Computed properties of Ti4CuTe8 (F-43m)

This crystal was derived from V4CuTe8 (F-43m) by replacing V by Ti.

Method
Structure relaxed by r2SCAN in our DFT code. Relaxed separately: the hybrid HSE06 (our DFT code), PBEsol (our DFT code) and the machine-learned potential PET-OMat-S.

Computing times, on virtual CPUs of a shared AMD EPYC server
Method | k-points | One run
r2SCAN (our DFT code) | 5×5×5 | 67 s on 1 CPU
PBEsol (our DFT code) | 5×5×5 | 32 s on 1 CPU
mBEEF (VASP) | 5×5×5 | not given
r2SCAN (our DFT code, second run) | 5×5×5 | 42 s on 1 CPU
HSE06 (our DFT code) | 5×5×5 | 50 s on 12 CPUs
PET-OMat-S | n/a | 1.1 s on 1 CPU
PBEsol+DMFT (w2dynamics) | 6×6×6 | not given
One run is the wall time to compute the 13-atom cell from scratch, at fixed geometry with those k-points, plus any analysis of its bands, orbitals and charges, which differs between methods. DMFT's k-points and times are for primitive cells, which can have fewer atoms, and one run covers its bands and all the iterations of its loop.

HSE06 tends to make a metal's bands too wide and its moments too large, so a GGA is often nearer to measurement. The density of states is a broadened average over interpolated bands, and can be 20% or more from the value at the Fermi level itself.

Structure
data_Ti4CuTe8
_symmetry_space_group_name_H-M 'F-43m'
_symmetry_Int_Tables_number 216
_cell_length_a 11.229
_cell_length_b 11.229
_cell_length_c 11.229
_cell_angle_alpha 90
_cell_angle_beta 90
_cell_angle_gamma 90
loop_
_atom_site_label
_atom_site_fract_x
_atom_site_fract_y
_atom_site_fract_z
Ti1 0.1191 0.1191 0.3809
Cu1 0 0 0
Te1 0.1297 0.1297 0.1297
Te2 0.1263 0.1263 0.6263

Properties
Property | Method and value
Formation energy (eV/atom) | r2SCAN gives −0.738, HSE06 gives −0.745, PBEsol gives −0.610, PET-OMat-S gives −0.616
Volume per atom (Å³) | r2SCAN gives 27.23, HSE06 gives 26.94, PBEsol gives 25.65, PET-OMat-S gives 27.04
Bulk modulus (GPa) | r2SCAN gives 47, PBEsol gives 52, PET-OMat-S gives 39
Density of states within 0.4 eV of E_F (states/eV per atom) | r2SCAN gives 0.67, HSE06 gives 0.47, PBEsol gives 0.71
Shear modulus (GPa) | r2SCAN gives 21, PBEsol gives 20, PET-OMat-S gives 19
Debye temperature from elasticity (K) | r2SCAN gives 208, PBEsol gives 199, PET-OMat-S gives 196
Highest phonon at Γ (cm⁻¹) | PBEsol gives 261, PET-OMat-S gives 242

It has no band gap in r2SCAN, and the states at the Fermi level are mainly Ti d. It has none in HSE06 either. Dynamical mean-field theory (PBEsol+DMFT in w2dynamics; U = 3.7 eV and J = 0.57 eV on Ti d; a static U of 2 eV on Te p) describes the paramagnet at 600 K. Such results depend on U and J, and some true Mott insulators stay metals. The paramagnet is a Fermi liquid. It has a mass enhancement of 1.2 and no large unscreened d moment.

Stability
At 0 K, PBEsol finds no imaginary vibration at the zone centre.